Relaxed structures: NbFeSb

In NbFeSb, a fraction x of the Nb atoms was replaced by V. Every composition used one cell of 12 atoms with 4 of these sites, and the atoms and the lattice relaxed.

NbVFe2Sb2 (P-4m2), relaxed in PBEsol (VASP):
{"group": "P-4m2", "cell": {"a": 4.11, "c": 5.813}, "sites": [["Fe", "2g", 0, 0.5, 0.7551], ["Nb", "1c", 0.5, 0.5, 0.5], ["Sb", "1b", 0.5, 0.5, 0], ["Sb", "1d", 0, 0, 0.5], ["V", "1a", 0, 0, 0]]}

NbVFe2Sb2 (P-4m2), relaxed in LDA (GPAW):
{"group": "P-4m2", "cell": {"a": 4.07, "c": 5.756}, "sites": [["Fe", "2g", 0, 0.5, 0.7552], ["Nb", "1c", 0.5, 0.5, 0.5], ["Sb", "1b", 0.5, 0.5, 0], ["Sb", "1d", 0, 0, 0.5], ["V", "1a", 0, 0, 0]]}
